Relaxed structures: Hf6NiGe2

A uniaxial stress strained Hf6NiGe2 along [0001]. Positive strain is tensile. The atoms and the rest of the lattice relaxed, so that the only stress is the imposed one.

Hf6NiGe2 (P-62m), relaxed in LDA (GPAW):
{"group": "P-62m", "cell": {"a": 7.363, "c": 3.448}, "sites": [["Ge", "2d", "1/3", "2/3", 0.5], ["Hf", "3f", 0, 0.407, 0], ["Hf", "3g", 0, 0.7486, 0.5], ["Ni", "1a", 0, 0, 0]]}

Hf6NiGe2 (P-62m), relaxed in MS-PBEl (VASP):
{"group": "P-62m", "cell": {"a": 7.474, "c": 3.477}, "sites": [["Ge", "2d", "1/3", "2/3", 0.5], ["Hf", "3f", 0, 0.4069, 0], ["Hf", "3g", 0, 0.7492, 0.5], ["Ni", "1a", 0, 0, 0]]}

Hf6NiGe2 (P-62m), relaxed in r2SCAN+SOC (our DFT code):
{"group": "P-62m", "cell": {"a": 7.473, "c": 3.514}, "sites": [["Ge", "2d", "1/3", "2/3", 0.5], ["Hf", "3f", 0, 0.4066, 0], ["Hf", "3g", 0, 0.7501, 0.5], ["Ni", "1a", 0, 0, 0]]}

Hf6NiGe2 (P-62m), -1% uniaxial strain along [0001], relaxed in r2SCAN (our DFT code):
{"group": "P-62m", "cell": {"a": 7.503, "c": 3.484}, "sites": [["Ge", "2d", "1/3", "2/3", 0.5], ["Hf", "3f", 0, 0.4063, 0], ["Hf", "3g", 0, 0.7497, 0.5], ["Ni", "1a", 0, 0, 0]]}

Hf6NiGe2 (P-62m), -1% uniaxial strain along [0001], relaxed in PBEsol (our DFT code):
{"group": "P-62m", "cell": {"a": 7.467, "c": 3.437}, "sites": [["Ge", "2d", "1/3", "2/3", 0.5], ["Hf", "3f", 0, 0.4062, 0], ["Hf", "3g", 0, 0.7478, 0.5], ["Ni", "1a", 0, 0, 0]]}

Hf6NiGe2 (P-62m), -1% uniaxial strain along [0001], relaxed in r2SCAN+SOC (our DFT code):
{"group": "P-62m", "cell": {"a": 7.499, "c": 3.479}, "sites": [["Ge", "2d", "1/3", "2/3", 0.5], ["Hf", "3f", 0, 0.4064, 0], ["Hf", "3g", 0, 0.7497, 0.5], ["Ni", "1a", 0, 0, 0]]}

Hf6NiGe2 (P-62m), -1% uniaxial strain along [0001], relaxed in HSE06 (our DFT code):
{"group": "P-62m", "cell": {"a": 7.543, "c": 3.474}, "sites": [["Ge", "2d", "1/3", "2/3", 0.5], ["Hf", "3f", 0, 0.4066, 0], ["Hf", "3g", 0, 0.7504, 0.5], ["Ni", "1a", 0, 0, 0]]}

Hf6NiGe2 (P-62m), -0.5% uniaxial strain along [0001], relaxed in r2SCAN (our DFT code):
{"group": "P-62m", "cell": {"a": 7.49, "c": 3.502}, "sites": [["Ge", "2d", "1/3", "2/3", 0.5], ["Hf", "3f", 0, 0.4064, 0], ["Hf", "3g", 0, 0.75, 0.5], ["Ni", "1a", 0, 0, 0]]}

Hf6NiGe2 (P-62m), -0.5% uniaxial strain along [0001], relaxed in PBEsol (our DFT code):
{"group": "P-62m", "cell": {"a": 7.454, "c": 3.454}, "sites": [["Ge", "2d", "1/3", "2/3", 0.5], ["Hf", "3f", 0, 0.4064, 0], ["Hf", "3g", 0, 0.7481, 0.5], ["Ni", "1a", 0, 0, 0]]}

Hf6NiGe2 (P-62m), -0.5% uniaxial strain along [0001], relaxed in r2SCAN+SOC (our DFT code):
{"group": "P-62m", "cell": {"a": 7.486, "c": 3.497}, "sites": [["Ge", "2d", "1/3", "2/3", 0.5], ["Hf", "3f", 0, 0.4065, 0], ["Hf", "3g", 0, 0.7499, 0.5], ["Ni", "1a", 0, 0, 0]]}

Hf6NiGe2 (P-62m), -0.5% uniaxial strain along [0001], relaxed in HSE06 (our DFT code):
{"group": "P-62m", "cell": {"a": 7.53, "c": 3.492}, "sites": [["Ge", "2d", "1/3", "2/3", 0.5], ["Hf", "3f", 0, 0.4066, 0], ["Hf", "3g", 0, 0.7506, 0.5], ["Ni", "1a", 0, 0, 0]]}

Hf6NiGe2 (P-62m), +0.5% uniaxial strain along [0001], relaxed in r2SCAN (our DFT code):
{"group": "P-62m", "cell": {"a": 7.464, "c": 3.537}, "sites": [["Ge", "2d", "1/3", "2/3", 0.5], ["Hf", "3f", 0, 0.4065, 0], ["Hf", "3g", 0, 0.7504, 0.5], ["Ni", "1a", 0, 0, 0]]}

Hf6NiGe2 (P-62m), +0.5% uniaxial strain along [0001], relaxed in PBEsol (our DFT code):
{"group": "P-62m", "cell": {"a": 7.428, "c": 3.489}, "sites": [["Ge", "2d", "1/3", "2/3", 0.5], ["Hf", "3f", 0, 0.4066, 0], ["Hf", "3g", 0, 0.7486, 0.5], ["Ni", "1a", 0, 0, 0]]}

Hf6NiGe2 (P-62m), +0.5% uniaxial strain along [0001], relaxed in r2SCAN+SOC (our DFT code):
{"group": "P-62m", "cell": {"a": 7.459, "c": 3.532}, "sites": [["Ge", "2d", "1/3", "2/3", 0.5], ["Hf", "3f", 0, 0.4067, 0], ["Hf", "3g", 0, 0.7503, 0.5], ["Ni", "1a", 0, 0, 0]]}

Hf6NiGe2 (P-62m), +0.5% uniaxial strain along [0001], relaxed in HSE06 (our DFT code):
{"group": "P-62m", "cell": {"a": 7.506, "c": 3.527}, "sites": [["Ge", "2d", "1/3", "2/3", 0.5], ["Hf", "3f", 0, 0.4067, 0], ["Hf", "3g", 0, 0.751, 0.5], ["Ni", "1a", 0, 0, 0]]}

Hf6NiGe2 (P-62m), +1% uniaxial strain along [0001], relaxed in r2SCAN (our DFT code):
{"group": "P-62m", "cell": {"a": 7.45, "c": 3.554}, "sites": [["Ge", "2d", "1/3", "2/3", 0.5], ["Hf", "3f", 0, 0.4067, 0], ["Hf", "3g", 0, 0.7506, 0.5], ["Ni", "1a", 0, 0, 0]]}

Hf6NiGe2 (P-62m), +1% uniaxial strain along [0001], relaxed in PBEsol (our DFT code):
{"group": "P-62m", "cell": {"a": 7.415, "c": 3.506}, "sites": [["Ge", "2d", "1/3", "2/3", 0.5], ["Hf", "3f", 0, 0.4068, 0], ["Hf", "3g", 0, 0.7489, 0.5], ["Ni", "1a", 0, 0, 0]]}

Hf6NiGe2 (P-62m), +1% uniaxial strain along [0001], relaxed in LDA (GPAW):
{"group": "P-62m", "cell": {"a": 7.336, "c": 3.483}, "sites": [["Ge", "2d", "1/3", "2/3", 0.5], ["Hf", "3f", 0, 0.4073, 0], ["Hf", "3g", 0, 0.749, 0.5], ["Ni", "1a", 0, 0, 0]]}

Hf6NiGe2 (P-62m), +1% uniaxial strain along [0001], relaxed in MS-PBEl (VASP):
{"group": "P-62m", "cell": {"a": 7.448, "c": 3.512}, "sites": [["Ge", "2d", "1/3", "2/3", 0.5], ["Hf", "3f", 0, 0.4071, 0], ["Hf", "3g", 0, 0.7498, 0.5], ["Ni", "1a", 0, 0, 0]]}

Hf6NiGe2 (P-62m), +1% uniaxial strain along [0001], relaxed in r2SCAN+SOC (our DFT code):
{"group": "P-62m", "cell": {"a": 7.446, "c": 3.549}, "sites": [["Ge", "2d", "1/3", "2/3", 0.5], ["Hf", "3f", 0, 0.4068, 0], ["Hf", "3g", 0, 0.7505, 0.5], ["Ni", "1a", 0, 0, 0]]}

Hf6NiGe2 (P-62m), +1% uniaxial strain along [0001], relaxed in HSE06 (our DFT code):
{"group": "P-62m", "cell": {"a": 7.493, "c": 3.544}, "sites": [["Ge", "2d", "1/3", "2/3", 0.5], ["Hf", "3f", 0, 0.4067, 0], ["Hf", "3g", 0, 0.7512, 0.5], ["Ni", "1a", 0, 0, 0]]}

Hf6NiGe2 (P-62m), +1% uniaxial strain along [0001], other dimensions held, relaxed in r2SCAN (our DFT code):
{"group": "P-62m", "cell": {"a": 7.478, "c": 3.554}, "sites": [["Ge", "2d", "1/3", "2/3", 0.5], ["Hf", "3f", 0, 0.4066, 0], ["Hf", "3g", 0, 0.7508, 0.5], ["Ni", "1a", 0, 0, 0]]}

Hf6NiGe2 (P-62m), +1% uniaxial strain along [0001], other dimensions held, relaxed in PBEsol (our DFT code):
{"group": "P-62m", "cell": {"a": 7.441, "c": 3.506}, "sites": [["Ge", "2d", "1/3", "2/3", 0.5], ["Hf", "3f", 0, 0.4066, 0], ["Hf", "3g", 0, 0.749, 0.5], ["Ni", "1a", 0, 0, 0]]}

Hf6NiGe2 (P-62m), +1% uniaxial strain along [0001], other dimensions held, relaxed in r2SCAN+SOC (our DFT code):
{"group": "P-62m", "cell": {"a": 7.473, "c": 3.549}, "sites": [["Ge", "2d", "1/3", "2/3", 0.5], ["Hf", "3f", 0, 0.4067, 0], ["Hf", "3g", 0, 0.7507, 0.5], ["Ni", "1a", 0, 0, 0]]}

Hf6NiGe2 (P-62m), +1% uniaxial strain along [0001], other dimensions held, relaxed in HSE06 (our DFT code):
{"group": "P-62m", "cell": {"a": 7.518, "c": 3.544}, "sites": [["Ge", "2d", "1/3", "2/3", 0.5], ["Hf", "3f", 0, 0.4067, 0], ["Hf", "3g", 0, 0.7514, 0.5], ["Ni", "1a", 0, 0, 0]]}
